Crystal record: AgP2TaSe6 (C2)

This crystal was built from AgP2VSe6 (C2) by replacing V by Ta.

PBE+D3(BJ): plane-wave DFT (VASP), gave the structure

Computing times, on virtual CPUs of a shared server
Method | k-points | One run
PBE+D3(BJ) (VASP) | 6×6×5 | 3 min on 2 CPUs
r2SCAN+rVV10 (VASP) | 6×6×5 | 4.4 min on 6 CPUs
HSE06 (VASP) | 3×3×3 | 5.7 min on 8 CPUs
One run is the wall time to compute the 10-atom cell from scratch, at fixed geometry with those k-points, plus any analysis of its bands, orbitals and charges, which differs between methods.

A machine-learned potential finds that this structure, once disturbed, distorts and gains at least 31 meV per atom. The formation energy's elemental references include orthorhombic P.

The crystal is monoclinic (C2). Its primitive cell in POSCAR format:
AgP2TaSe6
1.0
3.1099 -5.9404 0.0403
3.1099 5.9404 0.0403
-1.8954 0 6.2501
P Ta Se Ag
2 1 6 1
Direct
0.0395 0.0483 0.1756
0.9517 0.9605 0.8244
0.3084 0.6916 0
0.9714 0.6147 0.7214
0.3853 0.0286 0.2786
0.0934 0.4186 0.2628
0.5814 0.9066 0.7372
0.2675 0.3019 0.757
0.6981 0.7325 0.243
0.6698 0.3302 0

Ta has 6 Se at 2.46 to 2.72 Å; Ag has 6 Se at 2.82 to 2.91 Å.

Property | PBE+D3(BJ)
Formation energy (eV/atom) | −0.171
Volume per atom (Å³) | 23.18

It has no band gap in PBE+D3(BJ).